Relaxed structures: HfTiIr4Zn2

In HfTiIr4Zn2, every Ti atom was replaced by Nb or Ta. Each began in the structure of HfTiIr4Zn2, and the atoms and the lattice relaxed within its symmetry.

HfTiIr4Zn2 (P4/mmm), relaxed in MS-B86bl (VASP):
{"group": "P4/mmm", "cell": {"a": 4.357, "c": 6.158}, "sites": [["Hf", "1a", 0, 0, 0], ["Ir", "4i", 0, 0.5, 0.2586], ["Ti", "1d", 0.5, 0.5, 0.5], ["Zn", "1b", 0, 0, 0.5], ["Zn", "1c", 0.5, 0.5, 0]]}

HfNbIr4Zn2 (P4/mmm), relaxed in PBEsol (our DFT code):
{"group": "P4/mmm", "cell": {"a": 4.12, "c": 7.044}, "sites": [["Hf", "1a", 0, 0, 0], ["Ir", "4i", 0, 0.5, 0.2573], ["Nb", "1d", 0.5, 0.5, 0.5], ["Zn", "1b", 0, 0, 0.5], ["Zn", "1c", 0.5, 0.5, 0]]}

HfTaIr4Zn2 (P4/mmm), relaxed in PBEsol (our DFT code):
{"group": "P4/mmm", "cell": {"a": 4.139, "c": 6.986}, "sites": [["Hf", "1a", 0, 0, 0], ["Ir", "4i", 0, 0.5, 0.2585], ["Ta", "1d", 0.5, 0.5, 0.5], ["Zn", "1b", 0, 0, 0.5], ["Zn", "1c", 0.5, 0.5, 0]]}

HfTaIr4Zn2 (P4/mmm), relaxed in MS-B86bl (VASP):
{"group": "P4/mmm", "cell": {"a": 4.141, "c": 6.998}, "sites": [["Hf", "1a", 0, 0, 0], ["Ir", "4i", 0, 0.5, 0.2583], ["Ta", "1d", 0.5, 0.5, 0.5], ["Zn", "1b", 0, 0, 0.5], ["Zn", "1c", 0.5, 0.5, 0]]}
